Computed properties of BeTlBr3 (C2/m)

The starting structure is a calculated one from the Alexandria database (agm005728627).

Our DFT code relaxed the cell in HSE06, with our DFT code's soft PAW datasets, plane waves to 420 eV, Gaussian smearing of 0.02 eV. That geometry also served for G0W0@r2SCAN (VASP) and the hybrid HISS+SOC (our DFT code). A copy was also relaxed with r2SCAN (our DFT code).

Computing times, on virtual CPUs of a shared AMD EPYC server
Method | k-points | One run
HSE06 (our DFT code) | 4×4×5 | 81 s on 4 CPUs
HSE06 (VASP) | 2×2×3 | not given
r2SCAN (our DFT code) | 4×4×5 | 63 s on 1 CPU
r2SCAN+rVV10 (our DFT code) | 4×4×5 | 30 s on 1 CPU
HISS+SOC (our DFT code) | 2×2×3 | 2.7 min on 2 CPUs
G0W0@r2SCAN (VASP) | 4×4×4 | not given
One run is the wall time to compute the 10-atom cell from scratch, at fixed geometry with those k-points, plus any analysis of its bands, orbitals and charges, which differs between methods. Semilocal runs correct the energies, forces and stresses of HSE06 (VASP) and HISS+SOC (our DFT code) for a coarse k-mesh, and a single run's time leaves them out.

The G0W0@r2SCAN gap is rough, as its basis and k-mesh aren't fully converged. The formation energy's elemental references include the Br2 molecule. HISS is a doubly range-separated hybrid on PBE, with exact exchange only at middle range.

The crystal is monoclinic (C2/m). Its primitive cell in fractional coordinates:
a, b, c = 7.508, 7.508, 5.887 Å; α, β, γ = 94.5°, 94.5°, 76.99°
Be 0.6554 0.3446 0
Be 0.3446 0.6554 0
Br 0.4052 0.4052 0.1987
Br 0.5948 0.5948 0.8013
Br 0.8974 0.3347 0.221
Br 0.1026 0.6653 0.779
Br 0.6653 0.1026 0.779
Br 0.3347 0.8974 0.221
Tl 0.1725 0.1725 0.8082
Tl 0.8275 0.8275 0.1918

Be has 4 Br at 2.14 to 2.23 Å.

Property | HSE06 | G0W0@r2SCAN | r2SCAN | HISS+SOC
Band gap (eV) | 4.61 | 5.60 | 3.99 | 4.57
Formation energy (eV/atom) | −1.132 | n/a | −1.221 | n/a
Volume per atom (Å³) | 32.16 | n/a | 29.70 | n/a
Harmonic-mean electron mass (m_e) | n/a | n/a | 0.522 | 0.648
Harmonic-mean hole mass (m_e) | n/a | n/a | 1.53 | 1.50

In HSE06 the gap is indirect; the conduction edge is mainly Tl p.

At 0 K, PBEsol in our DFT code finds no imaginary vibration at the zone centre.